Computed properties of Mo4CuPt2Ni (Amm2)

This crystal was modelled from Mo4RhPt2Ni (Amm2; itself made from MoPt by substitution) by replacing Rh by Cu.

We optimised the atoms and lattice with plane-wave r2SCAN in VASP, keeping the symmetry. For comparison we relaxed it with the machine-learned potential MACE-MPA-0.

Computing times, on virtual CPUs of a shared Intel Xeon server
Method | k-points | One run
r2SCAN (VASP) | 8×8×8 | 3.3 min on 12 CPUs
TM (VASP) | 8×8×8 | 5.2 min on 6 CPUs
MACE-MPA-0 | n/a | under 1 s on 1 CPU
One run is the wall time to compute the 8-atom cell from scratch, at fixed geometry with those k-points, plus any analysis of its bands, orbitals and charges, which differs between methods.

The properties listed below are for a state with no moment on Ni. The density of states is a broadened average over interpolated bands, and can be 20% or more from the value at the Fermi level itself.

Orthorhombic, Amm2 (No. 38), with a = 4.425 Å, b = 5.467 Å, c = 9.488 Å
Ni 2b (1/2, 0, 0.167)
Mo 2a (0, 0, 0.322), 2b (1/2, 0, 0.672), 4d (0, 0.255, 0.086)
Cu 2a (0, 0, 0.838)
Pt 4e (1/2, 0.255, 0.415)

Property | Method and value
Formation energy (eV/atom) | r2SCAN gives 0.005, MACE-MPA-0 gives −0.058
Volume per atom (Å³) | r2SCAN gives 14.35, MACE-MPA-0 gives 14.42
Bulk modulus (GPa) | MACE-MPA-0 gives 240
Density of states at E_F (states/eV per atom) | r2SCAN gives 0.97

It has no band gap in r2SCAN.

At 0 K, MACE-MPA-0 finds no imaginary vibration in a supercell of 64 atoms.